Relaxed structures: Au2Ni2Pd2InGe

Hydrostatic pressure was applied to Au2Ni2Pd2InGe. The atoms and the lattice relaxed at each pressure.

Au2Ni2Pd2InGe (P3m1), unstable to distortion according to a learned potential, relaxed in PBEsol (VASP):
{"group": "P3m1", "cell": {"a": 2.9, "c": 33.513}, "sites": [["Au", "1c", "2/3", "1/3", 0.1877], ["Au", "1c", "2/3", "1/3", 0.4453], ["Au", "1c", "2/3", "1/3", 0.6876], ["Au", "1c", "2/3", "1/3", 0.93], ["Ge", "1a", 0, 0, 0.5117], ["Ge", "1a", 0, 0, 0.754], ["In", "1a", 0, 0, 0.0017], ["In", "1a", 0, 0, 0.2595], ["Ni", "1c", "2/3", "1/3", 0.0611], ["Ni", "1c", "2/3", "1/3", 0.3188], ["Ni", "1c", "2/3", "1/3", 0.5605], ["Ni", "1c", "2/3", "1/3", 0.8027], ["Pd", "1a", 0, 0, 0.1198], ["Pd", "1a", 0, 0, 0.3776], ["Pd", "1a", 0, 0, 0.6199], ["Pd", "1a", 0, 0, 0.8621]]}

Au2Ni2Pd2InGe (P3m1), at 1.5 GPa, relaxed in PBEsol (VASP):
{"group": "P3m1", "cell": {"a": 2.888, "c": 33.468}, "sites": [["Au", "1c", "2/3", "1/3", 0.1877], ["Au", "1c", "2/3", "1/3", 0.4453], ["Au", "1c", "2/3", "1/3", 0.6876], ["Au", "1c", "2/3", "1/3", 0.9301], ["Ge", "1a", 0, 0, 0.5116], ["Ge", "1a", 0, 0, 0.7539], ["In", "1a", 0, 0, 0.0017], ["In", "1a", 0, 0, 0.2594], ["Ni", "1c", "2/3", "1/3", 0.0611], ["Ni", "1c", "2/3", "1/3", 0.3188], ["Ni", "1c", "2/3", "1/3", 0.5605], ["Ni", "1c", "2/3", "1/3", 0.8028], ["Pd", "1a", 0, 0, 0.1198], ["Pd", "1a", 0, 0, 0.3776], ["Pd", "1a", 0, 0, 0.6199], ["Pd", "1a", 0, 0, 0.8622]]}

Au2Ni2Pd2InGe (P3m1), at 3 GPa, relaxed in PBEsol (VASP):
{"group": "P3m1", "cell": {"a": 2.876, "c": 33.419}, "sites": [["Au", "1c", "2/3", "1/3", 0.1877], ["Au", "1c", "2/3", "1/3", 0.4453], ["Au", "1c", "2/3", "1/3", 0.6877], ["Au", "1c", "2/3", "1/3", 0.9302], ["Ge", "1a", 0, 0, 0.5115], ["Ge", "1a", 0, 0, 0.7539], ["In", "1a", 0, 0, 0.0017], ["In", "1a", 0, 0, 0.2594], ["Ni", "1c", "2/3", "1/3", 0.0611], ["Ni", "1c", "2/3", "1/3", 0.3187], ["Ni", "1c", "2/3", "1/3", 0.5605], ["Ni", "1c", "2/3", "1/3", 0.8029], ["Pd", "1a", 0, 0, 0.1198], ["Pd", "1a", 0, 0, 0.3775], ["Pd", "1a", 0, 0, 0.6199], ["Pd", "1a", 0, 0, 0.8623]]}

Au2Ni2Pd2InGe (P3m1), at 6 GPa, relaxed in PBEsol (VASP):
{"group": "P3m1", "cell": {"a": 2.856, "c": 33.319}, "sites": [["Au", "1c", "2/3", "1/3", 0.1878], ["Au", "1c", "2/3", "1/3", 0.4452], ["Au", "1c", "2/3", "1/3", 0.6877], ["Au", "1c", "2/3", "1/3", 0.9303], ["Ge", "1a", 0, 0, 0.5113], ["Ge", "1a", 0, 0, 0.7538], ["In", "1a", 0, 0, 0.0017], ["In", "1a", 0, 0, 0.2593], ["Ni", "1c", "2/3", "1/3", 0.0611], ["Ni", "1c", "2/3", "1/3", 0.3186], ["Ni", "1c", "2/3", "1/3", 0.5605], ["Ni", "1c", "2/3", "1/3", 0.8031], ["Pd", "1a", 0, 0, 0.1199], ["Pd", "1a", 0, 0, 0.3774], ["Pd", "1a", 0, 0, 0.62], ["Pd", "1a", 0, 0, 0.8624]]}
